Relaxed structures: Cs5AgO2Te

In Cs5AgO2Te, a fraction x of the Ag atoms was replaced by Au. Every composition used one cell of 18 atoms with 2 of these sites, and the atoms and the lattice relaxed.

Cs5AgO2Te (P4/mmm), relaxed in r2SCAN (VASP):
{"group": "P4/mmm", "cell": {"a": 5.983, "c": 9.923}, "sites": [["Ag", "1b", 0, 0, 0.5], ["Cs", "1a", 0, 0, 0], ["Cs", "4i", 0, 0.5, 0.2651], ["O", "2g", 0, 0, 0.2971], ["Te", "1c", 0.5, 0.5, 0]]}

Cs5AgO2Te (P4/mmm), relaxed in PBEsol (VASP):
{"group": "P4/mmm", "cell": {"a": 5.903, "c": 9.767}, "sites": [["Ag", "1b", 0, 0, 0.5], ["Cs", "1a", 0, 0, 0], ["Cs", "4i", 0, 0.5, 0.2634], ["O", "2g", 0, 0, 0.2955], ["Te", "1c", 0.5, 0.5, 0]]}

Cs10AgAuO4Te2 (I4/mmm), relaxed in PBEsol (VASP):
{"group": "I4/mmm", "cell": {"a": 8.362, "c": 19.429}, "sites": [["Ag", "2b", 0, 0, 0.5], ["Au", "2a", 0, 0, 0], ["Cs", "4e", 0, 0, 0.2499], ["Cs", "16m", 0.2499, 0.2499, 0.3826], ["O", "4e", 0, 0, 0.1029], ["O", "4e", 0, 0, 0.3973], ["Te", "4d", 0, 0.5, 0.25]]}

Cs5AuO2Te (P4/mmm), relaxed in r2SCAN (VASP):
{"group": "P4/mmm", "cell": {"a": 6.001, "c": 9.82}, "sites": [["Au", "1b", 0, 0, 0.5], ["Cs", "1a", 0, 0, 0], ["Cs", "4i", 0, 0.5, 0.2688], ["O", "2g", 0, 0, 0.2953], ["Te", "1c", 0.5, 0.5, 0]]}

Cs5AuO2Te (P4/mmm), relaxed in PBEsol (VASP):
{"group": "P4/mmm", "cell": {"a": 5.921, "c": 9.67}, "sites": [["Au", "1b", 0, 0, 0.5], ["Cs", "1a", 0, 0, 0], ["Cs", "4i", 0, 0.5, 0.267], ["O", "2g", 0, 0, 0.2935], ["Te", "1c", 0.5, 0.5, 0]]}
